Crystal record: GeMgSe2 (Cmc21)

This crystal was derived from CdZnO2 (Cmc21) by replacing Zn by Mg, then replacing O by Se, then replacing Cd by Ge.

How was it computed?
PBEsol: plane-wave DFT (VASP), gave the structure
HSE06: hybrid DFT (VASP), at the PBEsol geometry
PET-OMat-S: machine-learned potential, relaxed for itself
r2SCAN: meta-GGA DFT (VASP), relaxed for itself

Computing times, on virtual CPUs of a shared Intel Xeon server
Method | k-points | One run
PBEsol (VASP) | 9×6×9 | 3.3 min on 2 CPUs
r2SCAN (VASP) | 9×6×9 | 2.3 min on 12 CPUs
TM (VASP) | 9×6×9 | 6.7 min on 4 CPUs
HSE06 (VASP) | 5×3×5 | 13 min on 16 CPUs
HSE12s (VASP) | 4×3×4 | 3.9 min on 16 CPUs
PET-OMat-S | n/a | under 1 s on 1 CPU
One run is the wall time to compute the 8-atom cell from scratch, at fixed geometry with those k-points, plus any analysis of its bands, orbitals and charges, which differs between methods. Semilocal runs correct the energies, forces and stresses of HSE12s (VASP) for a coarse k-mesh, and a single run's time leaves them out.

A review of the runs doubts the band gap, harmonic-mean electron mass, harmonic-mean hole mass and formation energy from r2SCAN (VASP), as this method may have relaxed the cell to another structure than the given one.

Where are the atoms?
The crystal is orthorhombic, Cmc21 (No. 36), with a = 4.025 Å, b = 14.493 Å, c = 6.910 Å. Its sites are Se 4a (0, 0.1850, 0.232), 4a (0, 0.4518, 0.202); Mg 4a (0, 0.6861, 0.466); Ge 4a (0, 0.0329, 0.024). Mg has 4 Se at 2.58 to 2.62 Å; Ge has 5 Se at 2.63 to 3.01 Å.

What does the calculation predict?
Property | Method and value
Band gap (eV) | PBEsol gives 0.19, HSE06 gives 0.61, r2SCAN gives 1.09
Formation energy (eV/atom) | PBEsol gives −0.629, PET-OMat-S gives −0.657, r2SCAN gives −0.737
Volume per atom (Å³) | PBEsol gives 25.19, PET-OMat-S gives 26.45, r2SCAN gives 25.35
Bulk modulus (GPa) | PET-OMat-S gives 29
Harmonic-mean electron mass (m_e) | r2SCAN gives 0.319
Harmonic-mean hole mass (m_e) | r2SCAN gives 0.48

What is known of its stability?
At 0 K, PET-OMat-S finds no imaginary vibration in a supercell of 32 atoms.